PtCdIn (P4/nmm)

PtCdIn was derived from PtIn2 (Fm-3m) by making a 1 + 1 superlattice of In and Al (001) planes, then replacing Al by Cd.

We optimised the atoms and lattice with plane-wave r2SCAN in our DFT code, keeping the symmetry. For comparison we relaxed it with PBEsol (our DFT code) and the machine-learned potential PET-OMat-S.

Computing times, on virtual CPUs of a shared AMD EPYC server
Method | k-points | One run
r2SCAN (our DFT code) | 9×9×7 | 54 s on 1 CPU
r2SCAN (VASP) | 9×9×7 | not given
PBEsol (our DFT code) | 9×9×7 | 32 s on 1 CPU
r2SCAN-L (VASP) | 9×9×7 | not given
HSE12+SOC (our DFT code) | 7×7×6 | 2.8 min on 16 CPUs
HSE06 (our DFT code) | 7×7×6 | 49 s on 6 CPUs
PET-OMat-S | n/a | under 1 s on 1 CPU
One run is the wall time to compute the 6-atom cell from scratch, at fixed geometry with those k-points, plus any analysis of its bands, orbitals and charges, which differs between methods.

The density of states is a broadened average over interpolated bands, and can be 20% or more from the value at the Fermi level itself.

The crystal is tetragonal (P4/nmm). Its primitive cell in POSCAR format:
PtCdIn
1.0
0 0 4.5114
-4.5114 0 0
0 -6.4251 0
Cd In Pt
2 2 2
Direct
0 0.5 0.75
0.5 0 0.75
0.5 0 0.25
0 0.5 0.25
0 0 0.0116
0.5 0.5 0.4884

At 0 K, PBEsol finds no imaginary vibration at the zone centre.

Property | r2SCAN | PBEsol | PET-OMat-S
Formation energy (eV/atom) | −0.458 | −0.341 | −0.382
Volume per atom (Å³) | 21.79 | 21.36 | 22.57
Bulk modulus (GPa) | n/a | n/a | 83
Density of states at E_F (states/eV per atom) | 0.42 | 0.43 | n/a
Highest phonon at Γ (cm⁻¹) | n/a | 171 | 158

It has no band gap in r2SCAN. It has none in HSE12+SOC or HSE06 either.